Relaxed structures: W4MoN5

A uniaxial stress strained W4MoN5 along [0001]. Positive strain is tensile. The atoms and the rest of the lattice relaxed, so that the only stress is the imposed one.

W4MoN5 (P-6m2), +1% uniaxial strain along [0001], relaxed in PBEsol (VASP):
{"group": "P-6m2", "cell": {"a": 2.838, "c": 14.501}, "sites": [["Mo", "1a", 0, 0, 0], ["N", "1f", "2/3", "1/3", 0.5], ["N", "2i", "2/3", "1/3", 0.1031], ["N", "2i", "2/3", "1/3", 0.2991], ["W", "2g", 0, 0, 0.1991], ["W", "2g", 0, 0, 0.3997]]}

W4MoN5 (P-6m2), +2% uniaxial strain along [0001], relaxed in PBEsol (VASP):
{"group": "P-6m2", "cell": {"a": 2.83, "c": 14.645}, "sites": [["Mo", "1a", 0, 0, 0], ["N", "1f", "2/3", "1/3", 0.5], ["N", "2i", "2/3", "1/3", 0.1037], ["N", "2i", "2/3", "1/3", 0.299], ["W", "2g", 0, 0, 0.1993], ["W", "2g", 0, 0, 0.3996]]}

W4MoN5 (P-6m2), +3% uniaxial strain along [0001], relaxed in PBEsol (VASP):
{"group": "P-6m2", "cell": {"a": 2.822, "c": 14.788}, "sites": [["Mo", "1a", 0, 0, 0], ["N", "1f", "2/3", "1/3", 0.5], ["N", "2i", "2/3", "1/3", 0.1043], ["N", "2i", "2/3", "1/3", 0.2989], ["W", "2g", 0, 0, 0.1994], ["W", "2g", 0, 0, 0.3996]]}

W4MoN5 (P-6m2), +3% uniaxial strain along [0001], other dimensions held, relaxed in PBEsol (VASP):
{"group": "P-6m2", "cell": {"a": 2.846, "c": 14.788}, "sites": [["Mo", "1a", 0, 0, 0], ["N", "1f", "2/3", "1/3", 0.5], ["N", "2i", "2/3", "1/3", 0.1048], ["N", "2i", "2/3", "1/3", 0.299], ["W", "2g", 0, 0, 0.1995], ["W", "2g", 0, 0, 0.3996]]}
